Computed properties of Ba3Ga2Ge2 (Immm)

Ba3Ga2Ge2 was built from Ba3Al2Ge2 (Immm) by replacing Al by Ga.

We optimised the atoms and lattice with plane-wave PBEsol in our DFT code, keeping the symmetry. For comparison we relaxed it with the hybrid HSE06 (our DFT code), the machine-learned potential PET-MAD-S 1.6 and r2SCAN (our DFT code).

Computing times, on virtual CPUs of a shared AMD EPYC server
Method | k-points | One run
PBEsol (our DFT code) | 9×9×9 | 85 s on 1 CPU
r2SCAN (our DFT code) | 9×9×9 | 82 s on 1 CPU
OFR2 (VASP) | 9×9×9 | not given
HISS (our DFT code) | 7×7×7 | 64 s on 8 CPUs
HSE06 (our DFT code) | 7×7×7 | 57 s on 8 CPUs
PET-MAD-S 1.6 | n/a | under 1 s on 1 CPU
One run is the wall time to compute the 7-atom cell from scratch, at fixed geometry with those k-points, plus any analysis of its bands, orbitals and charges, which differs between methods.

HSE06 tends to make a metal's bands too wide and its moments too large, so a GGA is often nearer to measurement. The density of states is a broadened average over interpolated bands, and can be 20% or more from the value at the Fermi level itself.

The crystal is orthorhombic (Immm). Its primitive cell in extended XYZ format, in Å:
7
Lattice="-4.2818 0 0 0 4.9782 0 2.1409 -2.4891 -9.8356" pbc="T T T"
Ga -2.141 2.489 -1.236
Ga 0 0 -8.6
Ge 0 2.489 -2.645
Ge -2.141 0 -7.191
Ba 0 0 0
Ba 0 2.489 -6.224
Ba -2.141 0 -3.611

Property | PBEsol | HSE06 | PET-MAD-S 1.6 | r2SCAN
Formation energy (eV/atom) | −0.605 | −0.621 | −0.701 | −0.681
Volume per atom (Å³) | 29.95 | 31.40 | 31.16 | 31.21
Bulk modulus (GPa) | 36 | 36 | 37 | 37
Density of states at E_F (states/eV per atom) | 0.46 | 0.28 | n/a | 0.34
Shear modulus (GPa) | 23 | 25 | 24 | 24
Debye temperature from elasticity (K) | 215 | 227 | 223 | 223
Highest phonon at Γ (cm⁻¹) | 234 | 244 | 219 | 236

It has no band gap in PBEsol, and the states at the Fermi level are mainly Ga p, Ba d and Ge p. It has none in HISS or HSE06 either.

At 0 K, PBEsol finds no imaginary vibration at the zone centre.